Monoclinic Au3CuIn from first principles

The starting structure is a calculated one from the Alexandria database (agm005760458).

The geometry is from r2SCAN (our DFT code, 500 eV cutoff) under symmetry constraints. Single-point runs followed with the hybrid HSE06 (our DFT code). Values from PBEsol (our DFT code) and the machine-learned potential PET-MAD-S 1.6 follow a separate relaxation.

Computing times, on virtual CPUs of a shared AMD EPYC server
Method | k-points | One run
r2SCAN (our DFT code) | 5×6×4 | 2.6 min on 2 CPUs
r2SCAN (VASP) | 5×6×4 | not given
PBEsol (our DFT code) | 5×6×4 | 2.8 min on 2 CPUs
r2SCAN+SOC (our DFT code) | 5×6×4 | 1.8 min on 8 CPUs
HSE06 (our DFT code) | 5×6×4 | 3.5 min on 16 CPUs
HISS (our DFT code) | 5×6×4 | 1.7 min on 16 CPUs
PET-MAD-S 1.6 | n/a | under 1 s on 1 CPU
One run is the wall time to compute the 20-atom cell from scratch, at fixed geometry with those k-points, plus any analysis of its bands, orbitals and charges, which differs between methods.

HSE06 tends to make a metal's bands too wide and its moments too large, so a GGA is often nearer to measurement. The density of states is a broadened average over interpolated bands, and can be 20% or more from the value at the Fermi level itself.

Property | Method and value
Formation energy (eV/atom) | r2SCAN gives −0.111, PBEsol gives −0.105, PET-MAD-S 1.6 gives −0.086
Volume per atom (Å³) | r2SCAN gives 17.19, PBEsol gives 16.76, PET-MAD-S 1.6 gives 17.33
Bulk modulus (GPa) | PBEsol gives 135, PET-MAD-S 1.6 gives 104
Density of states within 0.4 eV of E_F (states/eV per atom) | r2SCAN gives 0.27, HSE06 gives 0.23, PBEsol gives 0.28
Highest phonon at Γ (cm⁻¹) | PBEsol gives 188, PET-MAD-S 1.6 gives 174

It has no band gap in r2SCAN. It has none in HSE06 or HISS either.

At 0 K, PET-MAD-S 1.6 finds no imaginary vibration in a supercell of 40 atoms.

data_Au3CuIn
_symmetry_space_group_name_H-M 'P21/c'
_symmetry_Int_Tables_number 14
_cell_length_a 7.324
_cell_length_b 5.601
_cell_length_c 8.78
_cell_angle_alpha 90
_cell_angle_beta 107.32
_cell_angle_gamma 90
loop_
_atom_site_label
_atom_site_fract_x
_atom_site_fract_y
_atom_site_fract_z
Cu1 0.8916 0.2743 0.1031
In1 0.2979 0.0107 0.2037
Au1 0.0997 0.2776 0.4064
Au2 0.252 0.5142 0.1862
Au3 0.4871 0.7506 0.0016